Relaxed structures: In2Fe2CSe

In In2Fe2CSe, one Se atom in 4 was replaced by S, Cl or Sb. All runs used one cell of 24 atoms, in which the atoms and the lattice relaxed.

S substituting for Se in In2Fe2CSe (P4mm), 1 in 4, relaxed in PBEsol (VASP):
{"group": "I4mm", "cell": {"a": 7.122, "c": 16.215}, "sites": [["C", "8c", 0.2498, 0.2498, 0.9406], ["Fe", "8d", 0, 0.2477, 0.9743], ["Fe", "8d", 0, 0.2506, 0.4731], ["In", "2a", 0, 0, 0.3398], ["In", "2a", 0, 0, 0.8368], ["In", "4b", 0, 0.5, 0.3391], ["In", "8c", 0.2459, 0.2459, 0.2105], ["S", "2a", 0, 0, 0.0538], ["Se", "2a", 0, 0, 0.5654], ["Se", "4b", 0, 0.5, 0.0661]]}

Cl substituting for Se in In2Fe2CSe (P4mm), 1 in 4, relaxed in PBEsol (VASP):
{"group": "I4mm", "cell": {"a": 7.141, "c": 16.248}, "sites": [["C", "8c", 0.2492, 0.2492, 0.4402], ["Cl", "2a", 0, 0, 0.0556], ["Fe", "8d", 0, 0.248, 0.9726], ["Fe", "8d", 0, 0.2506, 0.4726], ["In", "2a", 0, 0, 0.3392], ["In", "2a", 0, 0, 0.8378], ["In", "4b", 0, 0.5, 0.3398], ["In", "8c", 0.2493, 0.2493, 0.2131], ["Se", "2a", 0, 0, 0.5645], ["Se", "4b", 0, 0.5, 0.0647]]}

Sb substituting for Se in In2Fe2CSe (P4mm), 1 in 4, relaxed in PBEsol (VASP):
{"group": "I4mm", "cell": {"a": 7.163, "c": 16.361}, "sites": [["C", "8c", 0.2496, 0.2496, 0.4413], ["Fe", "8d", 0, 0.2485, 0.4722], ["Fe", "8d", 0, 0.2544, 0.9681], ["In", "2a", 0, 0, 0.3393], ["In", "2a", 0, 0, 0.8401], ["In", "4b", 0, 0.5, 0.3378], ["In", "8c", 0.2473, 0.2473, 0.7134], ["Sb", "2a", 0, 0, 0.0776], ["Se", "2a", 0, 0, 0.5638], ["Se", "4b", 0, 0.5, 0.0616]]}
